Relaxed structures: Zr6C5O

In Zr6C5O, one C atom in 20 (site 1 of 3) was replaced by B or N. All runs used one cell of 48 atoms, in which the atoms and the lattice relaxed.

B substituting for C (site 1 of 3) in Zr6C5O (C2/m), 1 in 20, relaxed in r2SCAN:
{"group": "C2/m", "cell": {"a": 14.5, "b": 9.969, "c": 11.018, "beta": 128.5}, "sites": [["B", "2a", 0, 0, 0], ["C", "2d", 0, 0.5, 0.5], ["C", "4g", 0, 0.3334, 0], ["C", "4h", 0, 0.1671, 0.5], ["C", "4i", 0.2499, 0.5, 0.2498], ["C", "8j", 0.1253, 0.3333, 0.3758], ["C", "8j", 0.1256, 0.1678, 0.8745], ["C", "8j", 0.2489, 0.332, 0.7488], ["O", "4i", 0.1237, 0.5, 0.8746], ["O", "4i", 0.1255, 0, 0.3767], ["Zr", "4i", 0.0665, 0.5, 0.1881], ["Zr", "4i", 0.0669, 0, 0.6888], ["Zr", "4i", 0.1833, 0.5, 0.562], ["Zr", "4i", 0.1871, 0, 0.0627], ["Zr", "8j", 0.0611, 0.3294, 0.6846], ["Zr", "8j", 0.0616, 0.1706, 0.1864], ["Zr", "8j", 0.1888, 0.1699, 0.5653], ["Zr", "8j", 0.1889, 0.3294, 0.0655]]}

B substituting for C (site 1 of 3) in Zr6C5O (C2/m), 1 in 20, relaxed in PBEsol:
{"group": "C2/m", "cell": {"a": 14.374, "b": 9.884, "c": 10.924, "beta": 128.51}, "sites": [["B", "2a", 0, 0, 0], ["C", "2d", 0, 0.5, 0.5], ["C", "4g", 0, 0.3332, 0], ["C", "4h", 0, 0.1671, 0.5], ["C", "4i", 0.2499, 0.5, 0.2498], ["C", "8j", 0.1253, 0.3333, 0.3756], ["C", "8j", 0.1255, 0.1677, 0.8746], ["C", "8j", 0.2491, 0.3321, 0.749], ["O", "4i", 0.1239, 0.5, 0.8747], ["O", "4i", 0.1254, 0, 0.3764], ["Zr", "4i", 0.0658, 0.5, 0.1879], ["Zr", "4i", 0.0661, 0, 0.6885], ["Zr", "4i", 0.1842, 0.5, 0.5624], ["Zr", "4i", 0.1883, 0, 0.0632], ["Zr", "8j", 0.0614, 0.3301, 0.685], ["Zr", "8j", 0.062, 0.1706, 0.1873], ["Zr", "8j", 0.1885, 0.1693, 0.5649], ["Zr", "8j", 0.1887, 0.3301, 0.0651]]}

B substituting for C (site 1 of 3) in Zr6C5O (C2/m), 1 in 20, relaxed in HSE06:
{"group": "C2/m", "cell": {"a": 14.433, "b": 9.924, "c": 10.968, "beta": 128.49}, "sites": [["B", "2a", 0, 0, 0], ["C", "2d", 0, 0.5, 0.5], ["C", "4g", 0, 0.3335, 0], ["C", "4h", 0, 0.1669, 0.5], ["C", "4i", 0.2499, 0.5, 0.2497], ["C", "8j", 0.1253, 0.3334, 0.3758], ["C", "8j", 0.1256, 0.1678, 0.8745], ["C", "8j", 0.2489, 0.3321, 0.7488], ["O", "4i", 0.1237, 0.5, 0.8747], ["O", "4i", 0.1256, 0, 0.3769], ["Zr", "4i", 0.0665, 0.5, 0.1881], ["Zr", "4i", 0.0669, 0, 0.6888], ["Zr", "4i", 0.1833, 0.5, 0.562], ["Zr", "4i", 0.1871, 0, 0.0627], ["Zr", "8j", 0.0611, 0.3294, 0.6846], ["Zr", "8j", 0.0616, 0.1707, 0.1864], ["Zr", "8j", 0.1888, 0.1699, 0.5653], ["Zr", "8j", 0.189, 0.3295, 0.0655]]}

N substituting for C (site 1 of 3) in Zr6C5O (C2/m), 1 in 20, relaxed in r2SCAN:
{"group": "C2/m", "cell": {"a": 14.454, "b": 9.951, "c": 10.99, "beta": 128.52}, "sites": [["C", "2d", 0, 0.5, 0.5], ["C", "4g", 0, 0.3318, 0], ["C", "4h", 0, 0.1678, 0.5], ["C", "4i", 0.2498, 0, 0.7496], ["C", "8j", 0.1246, 0.1665, 0.8755], ["C", "8j", 0.1246, 0.3322, 0.374], ["C", "8j", 0.2491, 0.1671, 0.249], ["N", "2a", 0, 0, 0], ["O", "4i", 0.1243, 0, 0.3732], ["O", "4i", 0.1274, 0.5, 0.8757], ["Zr", "4i", 0.0666, 0, 0.6883], ["Zr", "4i", 0.067, 0.5, 0.1885], ["Zr", "4i", 0.1823, 0, 0.0614], ["Zr", "4i", 0.1831, 0.5, 0.5608], ["Zr", "8j", 0.061, 0.3302, 0.6844], ["Zr", "8j", 0.0611, 0.1723, 0.1855], ["Zr", "8j", 0.189, 0.1703, 0.5655], ["Zr", "8j", 0.1893, 0.3299, 0.0655]]}

N substituting for C (site 1 of 3) in Zr6C5O (C2/m), 1 in 20, relaxed in PBEsol:
{"group": "C2/m", "cell": {"a": 14.328, "b": 9.866, "c": 10.899, "beta": 128.52}, "sites": [["C", "2d", 0, 0.5, 0.5], ["C", "4g", 0, 0.3318, 0], ["C", "4h", 0, 0.1678, 0.5], ["C", "4i", 0.2499, 0, 0.7496], ["C", "8j", 0.1246, 0.1665, 0.8754], ["C", "8j", 0.1246, 0.3322, 0.3741], ["C", "8j", 0.2492, 0.1672, 0.2492], ["N", "2a", 0, 0, 0], ["O", "4i", 0.1244, 0, 0.3735], ["O", "4i", 0.1273, 0.5, 0.8757], ["Zr", "4i", 0.0659, 0, 0.688], ["Zr", "4i", 0.0662, 0.5, 0.1882], ["Zr", "4i", 0.1828, 0, 0.0615], ["Zr", "4i", 0.1837, 0.5, 0.561], ["Zr", "8j", 0.0613, 0.3307, 0.6849], ["Zr", "8j", 0.0614, 0.1712, 0.1855], ["Zr", "8j", 0.1888, 0.1697, 0.5651], ["Zr", "8j", 0.1889, 0.3306, 0.0651]]}

N substituting for C (site 1 of 3) in Zr6C5O (C2/m), 1 in 20, relaxed in HSE06:
{"group": "C2/m", "cell": {"a": 14.387, "b": 9.904, "c": 10.939, "beta": 128.52}, "sites": [["C", "2d", 0, 0.5, 0.5], ["C", "4g", 0, 0.3318, 0], ["C", "4h", 0, 0.1677, 0.5], ["C", "4i", 0.2498, 0, 0.7496], ["C", "8j", 0.1246, 0.1665, 0.8755], ["C", "8j", 0.1246, 0.3321, 0.374], ["C", "8j", 0.249, 0.1669, 0.249], ["N", "2a", 0, 0, 0], ["O", "4i", 0.1242, 0, 0.373], ["O", "4i", 0.1275, 0.5, 0.8757], ["Zr", "4i", 0.0666, 0, 0.6883], ["Zr", "4i", 0.067, 0.5, 0.1885], ["Zr", "4i", 0.1824, 0, 0.0614], ["Zr", "4i", 0.1831, 0.5, 0.5608], ["Zr", "8j", 0.061, 0.3302, 0.6844], ["Zr", "8j", 0.0612, 0.1723, 0.1855], ["Zr", "8j", 0.189, 0.1703, 0.5654], ["Zr", "8j", 0.1892, 0.3299, 0.0655]]}
